Relaxed structures from a DFT study of Pt on Zr's site in ZrO2 (Pca21)

They can include metastable forms and reference structures, such as a clean host or a free molecule. Learned potentials proposed many of the starting structures, and made any amorphous part.

A periodic cell (O128PtZr63, charge -1, atomic moments summing to 0.9 μB), relaxed in r2SCAN:
192
Lattice="0 10.1442 10.1948 0 10.1442 -10.1948 -10.5722 10.1442 0" pbc="T T T"
O -1.214 10.426 -8.991
O -9.177 20.172 -8.964
O -3.876 15.026 -8.92
O -6.511 15.416 -8.917
O -1.952 13.079 -8.306
O -7.248 18.129 -8.343
Zr -0.164 9.006 -7.699
Zr -2.801 11.341 -7.674
Zr -5.455 14.04 -7.651
Zr -8.095 16.411 -7.643
O -1.406 10.347 -6.404
O -4.075 15.029 -6.369
O -6.721 15.394 -6.366
O -9.319 20.056 -6.385
O -0.7 7.964 -5.836
O -3.34 12.325 -5.81
O -5.989 13.026 -5.814
O -8.626 17.38 -5.792
O -3.36 17.409 -5.838
O -5.995 18.094 -5.826
O -0.698 13.082 -5.704
O -8.552 22.417 -5.681
Zr -2.46 8.97 -5.125
Zr -5.119 11.326 -5.109
Zr -7.773 14.023 -5.087
Zr -2.492 14.029 -5.083
Zr -10.419 16.405 -5.096
Zr -5.126 16.398 -5.101
Zr -7.77 19.096 -5.107
Zr -10.385 21.483 -5.141
O -1.214 10.343 -3.851
O -1.204 5.243 -3.807
O -3.856 9.95 -3.834
O -6.505 10.321 -3.83
O -9.146 15.02 -3.811
O -3.865 15.031 -3.814
O -6.503 15.398 -3.817
O -1.214 15.394 -3.809
O -9.157 20.09 -3.832
O -3.858 20.088 -3.827
O -6.508 20.476 -3.825
O -9.137 25.174 -3.8
O -1.929 7.95 -3.294
O -4.583 12.323 -3.272
O -7.227 13.017 -3.251
O -9.867 17.401 -3.267
O -4.582 17.405 -3.276
O -7.23 18.096 -3.271
O -1.916 18.055 -3.335
O -1.964 13.043 -3.228
O -9.886 22.457 -3.246
O -7.223 23.186 -3.24
Zr -2.786 6.244 -2.552
Zr -5.434 8.96 -2.568
Zr -0.163 8.968 -2.576
Zr -2.803 11.321 -2.563
Zr -5.46 14.02 -2.552
Zr -0.164 14.023 -2.551
Zr -8.096 16.394 -2.557
Zr -2.797 16.403 -2.557
Zr -5.457 19.105 -2.558
Zr -8.1 21.472 -2.57
Zr -0.15 3.837 -2.526
Zr -8.119 11.275 -2.549
O -1.551 20.318 -1.397
O -1.422 5.219 -1.264
O -4.046 9.943 -1.282
O -1.419 10.326 -1.292
O -6.647 10.361 -1.278
O -9.346 15.024 -1.265
O -4.076 15.02 -1.266
O -6.712 15.406 -1.272
O -1.429 15.399 -1.265
O -9.361 20.092 -1.284
O -4.131 20.113 -1.272
O -6.738 20.474 -1.275
O -9.357 25.152 -1.264
O -0.699 2.868 -0.671
O -3.344 7.251 -0.728
O -0.714 7.938 -0.741
O -5.988 7.953 -0.743
O -8.661 12.316 -0.701
O -3.354 12.329 -0.724
O -6.01 13.032 -0.709
O -0.711 13.027 -0.711
O -8.642 17.396 -0.721
O -3.357 17.411 -0.745
O -6.002 18.093 -0.726
O -0.695 18.075 -0.714
O -8.633 22.471 -0.72
O -3.352 22.462 -0.715
O -5.991 23.178 -0.719
O -8.589 27.477 -0.664
Zr -2.468 3.856 0.014
Zr -5.122 6.244 -0.017
Zr -7.754 8.971 -0.045
Zr -2.479 8.957 -0.019
Zr -5.117 11.322 -0.016
Zr -7.769 14.04 -0.002
Zr -2.484 14.035 -0.006
Zr -10.419 16.386 -0.01
Zr -5.12 16.399 -0.012
Zr -7.772 19.096 -0.012
Zr -2.485 19.121 -0.03
Zr -10.406 21.471 -0.018
Zr -5.139 21.475 -0.007
Zr -7.77 24.18 -0.008
Zr -10.399 26.543 0.001
Pt -10.274 11.498 0.249
O -1.238 5.292 1.281
O -3.862 9.959 1.265
O -6.505 10.331 1.272
O -1.219 10.331 1.253
O -9.171 14.993 1.294
O -3.857 15.039 1.28
O -6.513 15.404 1.273
O -1.219 15.418 1.288
O -9.149 20.098 1.258
O -3.86 20.106 1.269
O -6.506 20.468 1.273
O -9.146 25.167 1.294
O -4.587 7.264 1.808
O -1.944 7.962 1.818
O -4.587 12.338 1.827
O -7.239 13.033 1.834
O -1.939 13.033 1.826
O -9.862 17.395 1.814
O -4.569 17.41 1.815
O -7.222 18.093 1.83
O -1.931 18.151 1.836
O -9.868 22.475 1.82
O -4.58 22.481 1.829
O -7.217 23.17 1.817
O -9.865 27.57 1.837
O -9.883 12.304 2.288
Zr -2.817 6.256 2.535
Zr -5.449 8.959 2.538
Zr -0.163 8.957 2.521
Zr -2.807 11.329 2.534
Zr -5.445 14.04 2.547
Zr -0.161 14.035 2.546
Zr -8.097 16.393 2.549
Zr -2.794 16.419 2.543
Zr -5.44 19.107 2.535
Zr -8.091 21.47 2.529
Zr -0.196 3.939 2.605
Zr -8.053 11.331 2.581
O -1.436 5.274 3.841
O -4.063 9.96 3.815
O -6.688 10.33 3.831
O -1.419 10.328 3.795
O -4.063 15.038 3.821
O -6.706 15.41 3.825
O -1.43 15.41 3.833
O -9.349 20.097 3.788
O -4.055 20.105 3.813
O -6.703 20.479 3.815
O -9.367 25.175 3.836
O -9.35 15.035 3.859
O -0.696 7.952 4.346
O -8.631 22.481 4.35
O -3.341 12.331 4.371
O -5.978 13.034 4.37
O -0.706 13.029 4.366
O -8.633 17.407 4.372
O -3.345 17.415 4.365
O -5.978 18.101 4.366
Zr -2.469 8.955 5.082
Zr -5.115 11.328 5.092
Zr -7.754 14.041 5.118
Zr -2.47 14.029 5.098
Zr -10.41 16.419 5.13
Zr -5.114 16.403 5.094
Zr -7.759 19.106 5.078
Zr -10.407 21.459 5.062
O -1.21 10.334 6.33
O -9.151 20.119 6.307
O -3.846 15.03 6.372
O -6.489 15.399 6.374
O -4.589 12.332 6.912
O -1.93 13.018 6.925
O -9.854 17.405 6.942
O -4.564 17.398 6.922
O -7.208 18.091 6.907
O -9.855 22.464 6.901
Zr -2.8 11.309 7.64
Zr -5.436 14.029 7.644
Zr -0.156 8.996 7.673
Zr -8.087 16.408 7.659
O -9.168 19.902 8.798
O -4.059 15.023 8.92
O -6.698 15.396 8.921

A periodic cell (O128PtZr63, charge +1, atomic moments summing to 0.9 μB), relaxed in r2SCAN:
192
Lattice="0 10.1442 10.1948 0 10.1442 -10.1948 -10.5722 10.1442 0" pbc="T T T"
O -1.109 10.367 -9.035
O -3.863 15.022 -8.92
O -6.505 15.403 -8.911
O -1.929 13.053 -8.35
O -7.225 18.114 -8.376
Zr -0.159 8.963 -7.67
Zr -2.79 11.344 -7.663
Zr -5.454 14.029 -7.64
Zr -8.091 16.388 -7.646
O -1.416 10.331 -6.414
O -4.073 15.028 -6.369
O -6.721 15.393 -6.363
O -9.33 20.091 -6.388
O -0.704 7.961 -5.837
O -3.353 12.326 -5.835
O -5.997 13.023 -5.816
O -0.713 13.032 -5.805
O -8.641 17.396 -5.826
O -3.37 17.414 -5.847
O -6.003 18.087 -5.832
O -8.635 22.482 -5.819
Zr -2.48 8.962 -5.118
Zr -5.125 11.319 -5.104
Zr -7.771 14.019 -5.098
Zr -2.492 14.018 -5.092
Zr -10.419 16.409 -5.106
Zr -5.129 16.395 -5.099
Zr -7.773 19.09 -5.1
Zr -10.41 21.466 -5.119
O -1.202 5.252 -3.805
O -3.867 9.942 -3.825
O -6.508 10.334 -3.814
O -1.225 10.324 -3.848
O -9.155 15.019 -3.816
O -3.865 15.022 -3.819
O -6.51 15.389 -3.819
O -1.218 15.375 -3.817
O -9.158 20.091 -3.831
O -3.866 20.077 -3.824
O -6.512 20.468 -3.816
O -9.145 25.165 -3.811
O -1.937 7.933 -3.295
O -4.582 12.327 -3.278
O -7.238 13.022 -3.251
O -1.947 13.013 -3.267
O -9.862 17.395 -3.275
O -4.588 17.394 -3.277
O -1.927 18.048 -3.348
O -7.232 18.086 -3.281
O -9.876 22.463 -3.283
O -7.228 23.166 -3.276
Zr -0.12 3.876 -2.594
Zr -0.176 8.95 -2.571
Zr -5.446 8.951 -2.563
Zr -8.102 11.319 -2.554
Zr -2.813 11.317 -2.557
Zr -5.449 14.022 -2.556
Zr -0.165 14.016 -2.552
Zr -8.089 16.4 -2.557
Zr -2.806 16.389 -2.561
Zr -8.101 21.462 -2.558
Zr -2.786 6.236 -2.533
Zr -5.458 19.099 -2.549
O -1.63 20.27 -1.419
O -4.087 9.95 -1.27
O -6.749 10.294 -1.268
O -1.437 10.305 -1.287
O -9.351 14.987 -1.255
O -4.075 15.012 -1.267
O -6.702 15.409 -1.271
O -1.436 15.383 -1.27
O -9.378 20.082 -1.273
O -4.164 20.119 -1.262
O -6.759 20.464 -1.263
O -9.359 25.176 -1.267
O -1.41 5.1 -1.247
O -0.732 7.897 -0.763
O -3.368 17.408 -0.758
O -8.652 27.592 -0.762
O -0.599 2.634 -0.667
O -3.339 7.229 -0.719
O -5.984 7.944 -0.719
O -3.357 12.325 -0.724
O -6.017 13.011 -0.731
O -0.717 13.014 -0.725
O -8.643 17.378 -0.724
O -0.728 18.049 -0.738
O -6.016 18.085 -0.726
O -8.647 22.48 -0.735
O -3.324 22.465 -0.725
O -5.994 23.169 -0.732
O -8.584 12.311 -0.64
Zr -2.527 3.849 0.046
Zr -5.127 6.234 -0.011
Zr -7.725 8.918 0.007
Zr -2.486 8.948 -0.013
Zr -5.124 11.327 0.001
Zr -2.488 14.027 -0.003
Zr -7.733 14.081 0.02
Zr -10.411 16.389 0
Zr -5.114 16.405 -0.016
Zr -7.776 19.089 -0.002
Zr -2.503 19.101 -0.024
Zr -10.411 21.465 -0.011
Zr -5.148 21.469 0.002
Zr -7.772 24.172 -0.006
Zr -10.418 26.537 -0.014
Pt -10.144 11.387 0.21
O -1.225 5.267 1.286
O -9.104 10.023 1.265
O -3.847 9.955 1.275
O -6.474 10.329 1.298
O -1.214 10.322 1.256
O -9.155 15.01 1.299
O -3.854 15.04 1.284
O -6.501 15.406 1.279
O -1.213 15.417 1.285
O -9.142 20.099 1.28
O -3.828 20.124 1.279
O -6.491 20.462 1.281
O -9.143 25.174 1.283
O -4.581 7.257 1.81
O -1.933 7.955 1.812
O -4.575 12.342 1.817
O -7.222 13.042 1.84
O -1.931 13.03 1.826
O -9.859 17.401 1.808
O -4.556 17.421 1.803
O -7.216 18.092 1.836
O -1.923 18.138 1.842
O -9.862 22.474 1.823
O -4.561 22.497 1.812
O -7.213 23.157 1.814
O -9.835 27.582 1.795
O -9.904 12.313 1.952
Zr -2.814 6.269 2.545
Zr -0.16 8.961 2.534
Zr -2.798 11.329 2.538
Zr -0.159 14.028 2.548
Zr -2.795 16.41 2.55
Zr -5.436 19.101 2.549
Zr -8.087 21.467 2.546
Zr -0.189 3.951 2.592
Zr -5.419 8.952 2.553
Zr -8.006 11.349 2.608
Zr -5.43 14.041 2.559
Zr -8.094 16.411 2.565
O -1.437 5.26 3.834
O -4.062 9.966 3.822
O -6.693 10.322 3.844
O -1.416 10.333 3.798
O -4.062 15.032 3.836
O -6.707 15.405 3.83
O -1.427 15.399 3.838
O -9.349 20.091 3.836
O -4.06 20.103 3.821
O -6.704 20.472 3.828
O -9.358 25.175 3.829
O -9.365 15.047 3.851
O -0.712 7.948 4.339
O -3.345 12.333 4.379
O -6.003 13.01 4.359
O -0.702 13.024 4.383
O -8.636 17.408 4.382
O -3.353 17.41 4.364
O -5.986 18.098 4.379
O -8.631 22.47 4.365
Zr -2.476 8.961 5.071
Zr -5.118 11.324 5.104
Zr -7.763 14.045 5.104
Zr -2.474 14.024 5.109
Zr -10.424 16.424 5.13
Zr -5.112 16.402 5.106
Zr -7.764 19.106 5.1
Zr -10.409 21.461 5.086
O -1.218 10.327 6.33
O -3.843 15.025 6.388
O -6.499 15.395 6.374
O -9.143 20.074 6.416
O -4.588 12.336 6.908
O -9.868 17.398 6.928
O -4.564 17.387 6.94
O -7.203 18.083 6.912
O -9.839 22.478 6.898
O -1.902 13.013 6.96
Zr -2.817 11.302 7.632
Zr -5.45 14.025 7.64
Zr -8.101 16.398 7.633
Zr -0.225 8.965 7.658
O -4.076 15.013 8.931
O -6.721 15.405 8.926
O -9.514 20.237 8.951

A periodic cell (O64PtZr31), relaxed in r2SCAN:
96
Lattice="10.5722 0 0 5.2861 -10.1442 0 5.2861 0 -10.1948" pbc="T T T"
Zr 18.653 -6.269 -10.179
Pt 10.693 -8.861 -10.015
O 19.882 -9.867 -8.956
O 11.991 -0.2 -8.959
O 6.591 -0.148 -9.042
O 14.619 -9.965 -8.948
O 11.987 -5.268 -8.918
O 17.264 -5.27 -8.905
O 14.618 -4.891 -8.928
O 9.34 -4.848 -8.913
O 16.558 -7.954 -8.399
O 11.319 -7.931 -8.382
O 13.922 -7.27 -8.374
O 5.974 -2.893 -8.363
O 11.268 -2.895 -8.38
O 13.913 -2.14 -8.387
O 8.626 -7.223 -8.323
O 8.593 -2.148 -8.339
Zr 13.079 -8.99 -7.693
Zr 18.31 -8.946 -7.666
Zr 15.692 -6.251 -7.653
Zr 7.755 -3.879 -7.652
Zr 13.052 -3.881 -7.667
Zr 5.119 -1.181 -7.685
Zr 10.413 -1.19 -7.674
Zr 10.382 -6.206 -7.64
O 9.154 -9.96 -6.406
O 14.441 -9.958 -6.387
O 6.496 -5.257 -6.361
O 11.788 -5.244 -6.371
O 9.143 -4.885 -6.364
O 14.422 -4.884 -6.373
O 6.527 -0.198 -6.431
O 11.79 -0.181 -6.417
O 12.508 -7.948 -5.888
O 4.604 -2.193 -5.851
O 7.22 -7.95 -5.84
O 9.878 -7.26 -5.817
O 15.154 -7.261 -5.837
O 7.238 -2.897 -5.808
O 12.518 -2.878 -5.848
O 9.891 -2.189 -5.826
Zr 10.757 -8.967 -5.132
Zr 16.026 -8.967 -5.129
Zr 8.097 -6.272 -5.089
Zr 13.387 -6.265 -5.111
Zr 5.454 -3.893 -5.093
Zr 10.753 -3.884 -5.085
Zr 8.117 -1.202 -5.112
Zr 13.403 -1.191 -5.133
O 9.373 -9.98 -3.854
O 6.737 -0.184 -3.86
O 12.008 -0.171 -3.91
O 14.658 -9.968 -3.834
O 6.739 -5.271 -3.809
O 12.03 -5.269 -3.822
O 9.383 -4.903 -3.817
O 14.679 -4.918 -3.813
O 6.017 -7.975 -3.297
O 11.324 -7.969 -3.298
O 8.649 -7.292 -3.264
O 13.956 -7.282 -3.291
O 6.03 -2.89 -3.277
O 11.328 -2.9 -3.267
O 3.394 -2.225 -3.315
O 8.671 -2.197 -3.274
Zr 7.749 -9.028 -2.552
Zr 13.107 -8.97 -2.567
Zr 10.41 -6.291 -2.56
Zr 5.156 -1.183 -2.592
Zr 10.48 -1.17 -2.562
Zr 5.163 -6.299 -2.542
Zr 7.8 -3.892 -2.549
Zr 13.088 -3.911 -2.545
O 1.504 -0.475 -1.461
O 9.263 -9.938 -1.298
O 14.623 -9.904 -1.267
O 6.526 -5.278 -1.269
O 11.787 -5.308 -1.275
O 3.885 -4.951 -1.269
O 9.152 -4.914 -1.269
O 6.608 -0.225 -1.316
O 4.595 -2.211 -0.766
O 7.085 -8.034 -0.714
O 12.507 -7.973 -0.741
O 4.553 -7.263 -0.651
O 9.809 -7.301 -0.729
O 1.998 -3.002 -0.659
O 7.246 -2.896 -0.713
O 9.895 -2.204 -0.739
Zr 2.839 -1.205 -0.07
Zr 8.149 -1.171 -0.05
Zr 10.768 -8.993 -0.041
Zr 8.078 -6.293 -0.006
Zr 5.466 -3.905 -0.02
Zr 10.747 -3.914 -0.016

A periodic cell (O64PtZr31, charge +2, atomic moments summing to 1.8 μB), relaxed in r2SCAN:
96
Lattice="10.5722 0 0 5.2861 -10.1442 0 5.2861 0 -10.1948" pbc="T T T"
Zr 16.011 -8.972 -10.182
Zr 13.423 -6.203 -10.155
Zr 8.142 -1.264 -10.188
Zr 18.576 -6.272 -10.128
Pt 11.017 -8.936 -9.989
O 20.075 -9.926 -9.07
O 14.694 -9.978 -8.911
O 11.989 -5.28 -8.884
O 17.273 -5.248 -8.896
O 9.341 -4.873 -8.903
O 14.635 -4.874 -8.904
O 12.067 -0.156 -8.901
O 6.778 -0.119 -8.934
O 16.591 -7.92 -8.388
O 8.651 -7.241 -8.361
O 11.3 -2.877 -8.42
O 6.024 -2.85 -8.399
O 8.644 -2.17 -8.363
O 13.934 -2.15 -8.351
O 11.232 -7.989 -8.257
O 13.932 -7.253 -8.346
Zr 5.125 -1.193 -7.655
Zr 13.147 -8.942 -7.571
Zr 18.351 -8.933 -7.636
Zr 15.701 -6.252 -7.614
Zr 10.388 -6.188 -7.593
Zr 7.766 -3.874 -7.632
Zr 13.049 -3.864 -7.628
Zr 10.461 -1.195 -7.64
O 9.159 -9.96 -6.418
O 14.467 -9.964 -6.37
O 6.503 -5.259 -6.356
O 9.142 -4.888 -6.356
O 14.426 -4.884 -6.354
O 6.534 -0.198 -6.396
O 11.786 -5.242 -6.336
O 11.801 -0.183 -6.346
O 9.863 -2.206 -5.853
O 7.216 -7.962 -5.823
O 12.506 -7.956 -5.814
O 9.853 -7.266 -5.807
O 15.143 -7.277 -5.81
O 7.206 -2.893 -5.829
O 12.49 -2.871 -5.832
O 4.577 -2.178 -5.834
Zr 10.731 -8.979 -5.117
Zr 16.018 -8.977 -5.081
Zr 8.089 -6.271 -5.087
Zr 13.369 -6.252 -5.08
Zr 5.436 -3.876 -5.104
Zr 10.726 -3.871 -5.051
Zr 8.092 -1.2 -5.121
Zr 13.369 -1.186 -5.109
O 14.623 -9.975 -3.861
O 9.33 -9.961 -3.841
O 6.685 -5.284 -3.816
O 12.004 -5.28 -3.793
O 9.348 -4.931 -3.815
O 14.634 -4.89 -3.815
O 6.684 -0.236 -3.832
O 11.987 -0.228 -3.771
O 8.652 -2.269 -3.353
O 6.008 -7.974 -3.25
O 11.257 -7.977 -3.293
O 5.99 -2.919 -3.264
O 3.343 -2.226 -3.301
O 8.606 -7.281 -3.242
O 13.954 -7.289 -3.249
O 11.279 -2.914 -3.241
Zr 7.766 -8.992 -2.568
Zr 13.027 -9 -2.575
Zr 5.142 -6.256 -2.627
Zr 10.409 -6.284 -2.552
Zr 7.771 -3.914 -2.567
Zr 5.098 -1.212 -2.575
Zr 13.049 -3.913 -2.537
Zr 10.33 -1.191 -2.534
O 8.909 -0.047 -1.431
O 9.065 -10.029 -1.275
O 9.147 -4.897 -1.265
O 6.381 -0.201 -1.253
O 6.499 -5.395 -1.238
O 11.77 -5.28 -1.247
O 3.872 -5.089 -1.248
O 1.056 -0.076 -1.222
O 7.204 -2.946 -0.751
O 4.547 -2.29 -0.761
O 12.545 -7.968 -0.735
O 9.84 -7.292 -0.728
O 1.929 -2.892 -0.742
O 9.841 -2.24 -0.733
O 7.292 -8.044 -0.577
O 4.665 -7.63 -0.623
Zr 5.456 -3.948 -0.006
Zr 10.723 -3.887 -0.016
Zr 8.055 -1.217 -0.031

A periodic cell (O128PtZr63, charge +2, atomic moments summing to 1.8 μB), relaxed in r2SCAN:
192
Lattice="0 10.1442 10.1948 0 10.1442 -10.1948 -10.5722 10.1442 0" pbc="T T T"
O -1.073 10.373 -9.063
O -3.87 15.029 -8.911
O -6.504 15.4 -8.909
O -1.919 13.047 -8.364
O -7.216 18.108 -8.378
Zr -0.151 8.953 -7.661
Zr -2.797 11.352 -7.65
Zr -5.457 14.028 -7.634
Zr -8.085 16.385 -7.647
O -1.414 10.328 -6.426
O -4.073 15.028 -6.365
O -6.717 15.394 -6.363
O -9.322 20.093 -6.393
O -0.7 7.962 -5.845
O -3.356 12.328 -5.838
O -5.999 13.02 -5.814
O -0.715 13.023 -5.816
O -8.64 17.396 -5.827
O -3.367 17.412 -5.844
O -5.998 18.085 -5.83
O -8.635 22.485 -5.82
Zr -2.482 8.964 -5.122
Zr -5.125 11.316 -5.105
Zr -7.766 14.019 -5.103
Zr -2.489 14.021 -5.09
Zr -10.412 16.408 -5.116
Zr -5.127 16.394 -5.094
Zr -7.766 19.087 -5.099
Zr -10.407 21.461 -5.117
O -1.224 10.319 -3.852
O -1.21 5.266 -3.819
O -3.866 9.94 -3.827
O -6.511 10.335 -3.813
O -9.16 15.012 -3.821
O -3.865 15.016 -3.816
O -6.511 15.382 -3.818
O -1.216 15.37 -3.818
O -9.155 20.082 -3.833
O -3.863 20.075 -3.825
O -6.507 20.461 -3.813
O -9.142 25.162 -3.809
O -1.92 18.044 -3.351
O -1.935 7.93 -3.3
O -4.583 12.322 -3.279
O -1.943 13.007 -3.273
O -9.86 17.383 -3.273
O -4.584 17.39 -3.274
O -7.229 18.074 -3.281
O -9.872 22.457 -3.285
O -7.221 23.159 -3.277
O -7.239 13.015 -3.249
Zr -0.131 3.903 -2.633
Zr -5.441 8.947 -2.568
Zr -0.171 8.945 -2.571
Zr -8.083 11.303 -2.569
Zr -2.808 11.314 -2.554
Zr -5.446 14.019 -2.551
Zr -8.086 16.393 -2.559
Zr -2.801 16.381 -2.563
Zr -8.097 21.456 -2.557
Zr -2.788 6.235 -2.53
Zr -0.16 14.01 -2.55
Zr -5.454 19.095 -2.548
O -1.627 20.266 -1.424
O -1.403 5.064 -1.252
O -4.084 9.942 -1.271
O -6.749 10.291 -1.266
O -1.432 10.296 -1.289
O -4.07 15.007 -1.265
O -6.695 15.41 -1.271
O -1.432 15.38 -1.27
O -9.372 20.069 -1.27
O -4.158 20.121 -1.262
O -6.754 20.459 -1.26
O -9.354 25.172 -1.267
O -9.351 14.915 -1.241
O -0.732 7.877 -0.768
O -3.365 17.405 -0.763
O -8.646 27.586 -0.76
O -3.334 7.221 -0.715
O -5.977 7.943 -0.724
O -3.359 12.323 -0.726
O -6.03 13.003 -0.728
O -0.714 13.007 -0.725
O -8.64 17.349 -0.724
O -0.724 18.048 -0.741
O -6.012 18.083 -0.726
O -8.64 22.472 -0.734
O -3.298 22.47 -0.727
O -5.982 23.163 -0.729
O -0.616 2.529 -0.624
O -8.566 12.262 -0.583
Zr -5.128 6.234 -0.009
Zr -7.707 8.9 0.006
Zr -2.481 8.945 -0.011
Zr -5.116 11.319 0.002
Zr -2.481 14.023 0
Zr -7.711 14.101 0.036
Zr -10.403 16.372 0.002
Zr -5.107 16.404 -0.014
Zr -7.774 19.078 -0.001
Zr -2.502 19.093 -0.031
Zr -10.405 21.461 -0.009
Zr -5.144 21.462 0.006
Zr -7.77 24.166 -0.006
Zr -10.415 26.531 -0.016
Zr -2.553 3.877 0.06
Pt -10.121 11.367 0.211
O -1.228 5.265 1.285
O -9.081 10.033 1.259
O -3.843 9.953 1.275
O -6.466 10.327 1.301
O -1.209 10.317 1.256
O -9.153 15.003 1.308
O -3.847 15.04 1.286
O -6.496 15.404 1.279
O -1.208 15.419 1.284
O -9.134 20.096 1.282
O -3.808 20.133 1.279
O -6.483 20.456 1.281
O -9.139 25.172 1.282
O -4.576 7.257 1.81
O -1.929 7.955 1.816
O -4.569 12.341 1.814
O -7.216 13.043 1.843
O -1.925 13.03 1.832
O -9.859 17.398 1.802
O -4.548 17.424 1.798
O -7.213 18.089 1.837
O -1.914 18.149 1.838
O -9.858 22.47 1.829
O -4.555 22.505 1.809
O -7.212 23.156 1.82
O -9.828 27.584 1.794
O -9.902 12.301 1.945
Zr -0.151 8.96 2.534
Zr -2.793 11.328 2.535
Zr -0.155 14.026 2.545
Zr -2.788 16.415 2.543
Zr -8.085 21.463 2.549
Zr -0.185 3.957 2.598
Zr -2.811 6.277 2.554
Zr -5.414 8.95 2.555
Zr -7.986 11.354 2.625
Zr -5.42 14.038 2.561
Zr -8.092 16.408 2.568
Zr -5.432 19.097 2.551
O -1.433 5.256 3.833
O -4.055 9.964 3.821
O -1.408 10.335 3.799
O -4.054 15.034 3.836
O -6.701 15.402 3.831
O -1.422 15.402 3.831
O -9.347 20.09 3.841
O -4.06 20.105 3.82
O -6.704 20.469 3.83
O -9.349 25.173 3.825
O -6.683 10.319 3.85
O -9.363 15.043 3.855
O -0.711 7.946 4.338
O -3.342 12.333 4.376
O -6.001 13.005 4.356
O -0.691 13.031 4.396
O -8.636 17.406 4.379
O -3.35 17.411 4.361
O -5.984 18.097 4.378
O -8.629 22.463 4.384
Zr -2.472 8.962 5.069
Zr -5.112 11.323 5.108
Zr -7.758 14.047 5.107
Zr -2.476 14.025 5.099
Zr -10.421 16.421 5.131
Zr -5.113 16.4 5.105
Zr -7.762 19.097 5.098
Zr -10.409 21.459 5.088
O -1.216 10.325 6.329
O -3.841 15.022 6.389
O -6.496 15.393 6.375
O -9.142 20.072 6.419
O -4.578 12.334 6.911
O -1.89 13.014 6.949
O -9.864 17.396 6.929
O -4.557 17.385 6.94
O -7.2 18.084 6.914
O -9.839 22.472 6.943
Zr -2.811 11.301 7.623
Zr -5.45 14.023 7.639
Zr -8.094 16.394 7.632
Zr -0.23 8.953 7.654
O -4.077 15.009 8.938
O -6.718 15.4 8.929
O -9.505 20.234 8.956
